Relaxed structures: CdTe

In CdTe, every Te atom was replaced by S or Se. Each began in the structure of CdTe, and the atoms and the lattice relaxed within its symmetry.

CdTe (P3121), relaxed in AM05 (Quantum ESPRESSO):
{"group": "P3_121", "cell": {"a": 4.56, "c": 10.287}, "sites": [["Cd", "3a", 0, 0.4988, "2/3"], ["Te", "3b", 0, 0.4995, "1/6"]]}

CdS (P3121), relaxed in PBEsol (GPAW) (doubtful):
{"group": "P3_121", "cell": {"a": 3.971, "c": 9.4}, "sites": [["Cd", "3a", 0, 0.4244, "2/3"], ["S", "3b", 0, 0.4607, "1/6"]]}

CdS (P3121), relaxed in r2SCAN (VASP) (doubtful: this method may have relaxed the cell to another structure than the given one):
{"group": "P3_121", "cell": {"a": 3.964, "c": 9.555}, "sites": [["Cd", "3a", 0, 0.613, "2/3"], ["S", "3b", 0, 0.5642, "1/6"]]}

CdSe (P3121), relaxed in PBEsol (GPAW) (doubtful):
{"group": "P3_121", "cell": {"a": 4.164, "c": 9.734}, "sites": [["Cd", "3a", 0, 0.4253, "2/3"], ["Se", "3b", 0, 0.4614, "1/6"]]}

CdSe (P3121), relaxed in AM05 (Quantum ESPRESSO):
{"group": "P3_121", "cell": {"a": 4.231, "c": 9.775}, "sites": [["Cd", "3a", 0, 0.5029, "2/3"], ["Se", "3b", 0, 0.5013, "1/6"]]}
